Relaxed structures: TiGeO4

Films of TiGeO4 with (010) faces were cut to different thicknesses. Each has the bulk's composition, and bare surfaces. Indices refer to the conventional cell of the ordered crystal (Cmmm). The in-plane lattice was held at the bulk's, and all atoms relaxed.

The (010) surface of TiGeO4 (Cmmm), 6.5 Å film, relaxed in PBE (Quantum ESPRESSO):
12
Lattice="6.4791 0 0 0 2.9178 0 0 0 18.7298" pbc="T T F"
O 0 1.459 6.356
Ge 0 0 7.417
O 1.994 0 7.649
O 4.485 0 7.649
Ti 3.24 1.459 8.022
O 0 1.459 8.895
O 3.24 1.459 9.834
Ti 0 1.459 10.708
O 1.245 0 11.081
O 5.234 0 11.081
Ge 3.24 0 11.312
O 3.24 1.459 12.374

The (010) surface of TiGeO4 (Cmmm), 9.8 Å film, relaxed in PBE (Quantum ESPRESSO):
18
Lattice="6.4791 0 0 0 2.9178 0 0 0 21.9823" pbc="T T F"
O 0 1.459 6.486
Ge 0 0 7.584
O 2.019 0 7.608
O 4.46 0 7.608
Ti 3.24 1.459 7.878
O 0 1.459 8.999
O 3.24 1.459 9.754
O 1.331 0 10.991
Ge 3.24 0 10.991
O 5.148 0 10.991
Ti 0 1.459 10.991
O 3.24 1.459 12.228
O 0 1.459 12.983
Ti 3.24 1.459 14.104
Ge 0 0 14.398
O 2.019 0 14.374
O 4.46 0 14.374
O 0 1.459 15.496

The (010) surface of TiGeO4 (Cmmm), 13.0 Å film, relaxed in PBE (Quantum ESPRESSO):
24
Lattice="6.4791 0 0 0 2.9178 0 0 0 25.2347" pbc="T T F"
O 0 1.459 6.365
Ge 0 0 7.443
O 2.008 0 7.595
O 4.471 0 7.595
Ti 3.24 1.459 7.929
O 0 1.459 8.889
O 3.24 1.459 9.771
Ti 0 1.459 10.766
O 1.294 0 10.937
O 5.185 0 10.937
Ge 3.24 0 11.121
O 3.24 1.459 12.268
O 0 1.459 12.967
Ge 0 0 14.113
O 1.945 0 14.298
O 4.534 0 14.298
Ti 3.24 1.459 14.469
O 0 1.459 15.464
O 3.24 1.459 16.346
Ti 0 1.459 17.305
O 1.231 0 17.64
O 5.248 0 17.64
Ge 3.24 0 17.792
O 3.24 1.459 18.869

The (010) surface of TiGeO4 (Cmmm), 16.3 Å film, relaxed in PBE (Quantum ESPRESSO):
30
Lattice="6.4791 0 0 0 2.9178 0 0 0 28.4871" pbc="T T F"
O 0 1.459 6.428
Ge 0 0 7.514
O 2.013 0 7.6
O 4.466 0 7.6
Ti 3.24 1.459 7.903
O 0 1.459 8.95
O 3.24 1.459 9.757
Ti 0 1.459 10.874
O 1.309 0 10.96
O 5.17 0 10.96
Ge 3.24 0 11.055
O 3.24 1.459 12.229
O 0 1.459 12.994
Ge 0 0 14.244
O 1.973 0 14.244
O 4.506 0 14.244
Ti 3.24 1.459 14.244
O 0 1.459 15.493
O 3.24 1.459 16.258
Ge 3.24 0 17.432
O 1.309 0 17.527
O 5.17 0 17.527
Ti 0 1.459 17.613
O 3.24 1.459 18.73
O 0 1.459 19.537
Ti 3.24 1.459 20.584
O 2.013 0 20.887
O 4.466 0 20.887
Ge 0 0 20.974
O 0 1.459 22.059
